Computed properties of Pd2SnPtTe4 (P-1)

Pd2SnPtTe4 was derived from PdPtTe2 (P21/m; itself made from PtTe by substitution) by making a 2 + 2 superlattice of Pt and Sn (010) planes ({11-20} on the underlying hexagonal axes).

We optimised the atoms and lattice with plane-wave PBEsol in VASP, keeping the symmetry. For comparison we relaxed it with the machine-learned potential PET-OMAD-S.

Computing times, on virtual CPUs of a shared server
Method | k-points | One run
PBEsol (VASP) | 5×5×4 | 3 min on 12 CPUs
PET-OMAD-S | n/a | under 1 s on 1 CPU
One run is the wall time to compute the 16-atom cell from scratch, at fixed geometry with those k-points, plus any analysis of its bands, orbitals and charges, which differs between methods.

The density of states is a broadened average over interpolated bands, and can be 20% or more from the value at the Fermi level itself.

data_Pd2SnPtTe4
_symmetry_space_group_name_H-M 'P-1'
_symmetry_Int_Tables_number 2
_cell_length_a 6.889
_cell_length_b 7.003
_cell_length_c 8.401
_cell_angle_alpha 86.38
_cell_angle_beta 89.66
_cell_angle_gamma 71.63
loop_
_atom_site_label
_atom_site_fract_x
_atom_site_fract_y
_atom_site_fract_z
Pd1 0.1088 0.3883 0.1301
Pd2 0.0994 0.3904 0.6335
Te1 0.3092 0.6525 0.165
Te2 0.6681 0.3708 0.3805
Te3 0.3009 0.1957 0.8905
Te4 0.2705 0.1747 0.3981
Sn1 0.8937 0.1246 0.1451
Pt1 0.1125 0.8812 0.3877

At 0 K, PET-OMAD-S finds no imaginary vibration in a supercell of 32 atoms.

Method | Formation energy (eV/atom) | Volume per atom (Å³) | Bulk modulus (GPa) | Density of states within 0.4 eV of E_F (states/eV per atom)
PBEsol | −0.262 | 23.99 | n/a | 0.48
PET-OMAD-S | −0.256 | 23.94 | 58 | n/a

It has no band gap in PBEsol, and the states at the Fermi level are mainly Te p and Pd d.